Relaxed structures: TaNiGe

Films of TaNiGe with (001) faces were cut to different thicknesses. Each has the bulk's composition, and bare surfaces. The in-plane lattice was held at the bulk's, and all atoms relaxed.

The (001) surface of TaNiGe (Pnma), 3.6 Å film, relaxed in r2SCAN:
6
Lattice="6.2595 0 0 0 3.7475 0 0 0 15.5376" pbc="T T F"
Ge 4.375 2.811 6.563
Ta 0.202 0.937 6.872
Ni 2.267 2.811 7.678
Ni 3.993 0.937 7.859
Ta 6.058 2.811 8.666
Ge 1.885 0.937 8.974

The (001) surface of TaNiGe (Pnma), 3.6 Å film, relaxed in PBEsol:
6
Lattice="6.2183 0 0 0 3.7486 0 0 0 15.5376" pbc="T T F"
Ge 4.346 2.811 6.557
Ta 0.21 0.937 6.877
Ni 2.243 2.811 7.671
Ni 3.975 0.937 7.867
Ta 6.008 2.811 8.661
Ge 1.872 0.937 8.981

The (001) surface of TaNiGe (Pnma), 3.6 Å film, relaxed in r2SCAN+rVV10:
6
Lattice="6.2377 0 0 0 3.7416 0 0 0 15.5376" pbc="T T F"
Ge 4.358 2.806 6.558
Ta 0.207 0.935 6.872
Ni 2.258 2.806 7.679
Ni 3.98 0.935 7.858
Ta 6.031 2.806 8.665
Ge 1.879 0.935 8.98

The (001) surface of TaNiGe (Pnma), 7.1 Å film, relaxed in r2SCAN:
12
Lattice="6.2595 0 0 0 3.7475 0 0 0 19.0955" pbc="T T F"
Ge 4.425 2.811 6.565
Ta 0.137 0.937 6.744
Ni 2.233 2.811 7.395
Ni 4.092 0.937 8.106
Ge 1.797 0.937 8.737
Ta 6.095 2.811 8.845
Ta 2.965 2.811 10.25
Ge 4.927 0.937 10.358
Ni 0.962 0.937 10.99
Ni 5.362 2.811 11.7
Ta 3.267 0.937 12.352
Ge 1.295 2.811 12.531

The (001) surface of TaNiGe (Pnma), 7.1 Å film, relaxed in PBEsol:
12
Lattice="6.2183 0 0 0 3.7486 0 0 0 19.0955" pbc="T T F"
Ge 4.397 2.811 6.572
Ta 0.146 0.937 6.759
Ni 2.203 2.811 7.402
Ni 4.069 0.937 8.104
Ge 1.787 0.937 8.751
Ta 6.053 2.811 8.849
Ta 2.943 2.811 10.246
Ge 4.896 0.937 10.345
Ni 0.96 0.937 10.991
Ni 5.312 2.811 11.694
Ta 3.256 0.937 12.337
Ge 1.288 2.811 12.523

The (001) surface of TaNiGe (Pnma), 7.1 Å film, relaxed in r2SCAN+rVV10:
12
Lattice="6.2377 0 0 0 3.7416 0 0 0 19.0955" pbc="T T F"
Ge 4.411 2.806 6.57
Ta 0.145 0.935 6.744
Ni 2.22 2.806 7.395
Ni 4.076 0.935 8.109
Ge 1.789 0.935 8.742
Ta 6.072 2.806 8.852
Ta 2.954 2.806 10.244
Ge 4.908 0.935 10.354
Ni 0.957 0.935 10.987
Ni 5.339 2.806 11.701
Ta 3.264 0.935 12.352
Ge 1.292 2.806 12.525

The (001) surface of TaNiGe (Pnma), 10.7 Å film, relaxed in r2SCAN:
18
Lattice="6.2595 0 0 0 3.7475 0 0 0 22.6535" pbc="T T F"
Ge 4.387 2.811 6.549
Ta 0.092 0.937 6.713
Ni 2.185 2.811 7.351
Ni 4.053 0.937 8.121
Ge 1.749 0.937 8.683
Ta 6.034 2.811 8.826
Ta 2.999 2.811 10.096
Ge 4.871 0.937 10.407
Ni 0.936 0.937 10.894
Ni 5.323 2.811 11.759
Ge 1.388 2.811 12.247
Ta 3.261 0.937 12.558
Ta 0.226 0.937 13.828
Ge 4.511 2.811 13.97
Ni 2.206 2.811 14.532
Ni 4.074 0.937 15.302
Ta 6.167 2.811 15.941
Ge 1.873 0.937 16.104

The (001) surface of TaNiGe (Pnma), 10.7 Å film, relaxed in PBEsol:
18
Lattice="6.2183 0 0 0 3.7486 0 0 0 22.6535" pbc="T T F"
Ge 4.357 2.811 6.568
Ta 0.096 0.937 6.738
Ni 2.159 2.811 7.368
Ni 4.035 0.937 8.132
Ge 1.739 0.937 8.7
Ta 5.994 2.811 8.842
Ta 2.978 2.811 10.097
Ge 4.835 0.937 10.41
Ni 0.933 0.937 10.902
Ni 5.286 2.811 11.751
Ge 1.383 2.811 12.244
Ta 3.24 0.937 12.557
Ta 0.224 0.937 13.811
Ge 4.479 2.811 13.953
Ni 2.184 2.811 14.521
Ni 4.059 0.937 15.285
Ta 6.122 2.811 15.916
Ge 1.862 0.937 16.086

The (001) surface of TaNiGe (Pnma), 10.7 Å film, relaxed in r2SCAN+rVV10:
18
Lattice="6.2377 0 0 0 3.7416 0 0 0 22.6535" pbc="T T F"
Ge 4.375 2.806 6.561
Ta 0.102 0.935 6.718
Ni 2.174 2.806 7.356
Ni 4.042 0.935 8.131
Ge 1.743 0.935 8.692
Ta 6.015 2.806 8.839
Ta 2.988 2.806 10.097
Ge 4.853 0.935 10.411
Ni 0.932 0.935 10.897
Ni 5.306 2.806 11.756
Ge 1.384 2.806 12.243
Ta 3.25 0.935 12.557
Ta 0.223 0.935 13.814
Ge 4.495 2.806 13.961
Ni 2.196 2.806 14.522
Ni 4.064 0.935 15.298
Ta 6.135 2.806 15.936
Ge 1.863 0.935 16.092

The (001) surface of TaNiGe (Pnma), 14.2 Å film, relaxed in r2SCAN:
24
Lattice="6.2595 0 0 0 3.7475 0 0 0 26.2115" pbc="T T F"
Ge 4.418 2.811 6.534
Ta 0.129 0.937 6.701
Ni 2.211 2.811 7.329
Ni 4.088 0.937 8.102
Ge 1.78 0.937 8.663
Ta 6.056 2.811 8.819
Ta 3.03 2.811 10.069
Ge 4.898 0.937 10.416
Ni 0.971 0.937 10.863
Ni 5.308 2.811 11.789
Ge 1.395 2.811 12.184
Ta 3.274 0.937 12.549
Ta 0.144 0.937 13.663
Ge 4.525 2.811 14.027
Ni 2.178 2.811 14.423
Ni 4.1 0.937 15.349
Ge 1.768 0.937 15.796
Ta 6.16 2.811 16.143
Ta 2.927 2.811 17.392
Ge 4.91 0.937 17.548
Ni 0.958 0.937 18.11
Ni 5.34 2.811 18.882
Ta 3.258 0.937 19.511
Ge 1.288 2.811 19.677

The (001) surface of TaNiGe (Pnma), 14.2 Å film, relaxed in PBEsol:
24
Lattice="6.2183 0 0 0 3.7486 0 0 0 26.2115" pbc="T T F"
Ge 4.386 2.811 6.564
Ta 0.13 0.937 6.731
Ni 2.179 2.811 7.35
Ni 4.07 0.937 8.126
Ge 1.77 0.937 8.686
Ta 6.018 2.811 8.848
Ta 3.01 2.811 10.074
Ge 4.859 0.937 10.429
Ni 0.965 0.937 10.879
Ni 5.272 2.811 11.787
Ge 1.395 2.811 12.187
Ta 3.255 0.937 12.562
Ta 0.146 0.937 13.649
Ge 4.504 2.811 14.024
Ni 2.163 2.811 14.424
Ni 4.074 0.937 15.333
Ge 1.75 0.937 15.783
Ta 6.119 2.811 16.138
Ta 2.909 2.811 17.364
Ge 4.879 0.937 17.525
Ni 0.961 0.937 18.085
Ni 5.288 2.811 18.861
Ta 3.239 0.937 19.48
Ge 1.277 2.811 19.647

The (001) surface of TaNiGe (Pnma), 14.2 Å film, relaxed in r2SCAN+rVV10:
24
Lattice="6.2377 0 0 0 3.7416 0 0 0 26.2115" pbc="T T F"
Ge 4.405 2.806 6.554
Ta 0.139 0.935 6.711
Ni 2.195 2.806 7.337
Ni 4.077 0.935 8.119
Ge 1.774 0.935 8.678
Ta 6.037 2.806 8.842
Ta 3.019 2.806 10.075
Ge 4.879 0.935 10.427
Ni 0.965 0.935 10.871
Ni 5.287 2.806 11.793
Ge 1.39 2.806 12.185
Ta 3.26 0.935 12.555
Ta 0.141 0.935 13.657
Ge 4.509 2.806 14.027
Ni 2.168 2.806 14.419
Ni 4.084 0.935 15.341
Ge 1.76 0.935 15.784
Ta 6.138 2.806 16.137
Ta 2.919 2.806 17.37
Ge 4.893 0.935 17.534
Ni 0.958 0.935 18.092
Ni 5.314 2.806 18.874
Ta 3.258 0.935 19.501
Ge 1.286 2.806 19.657
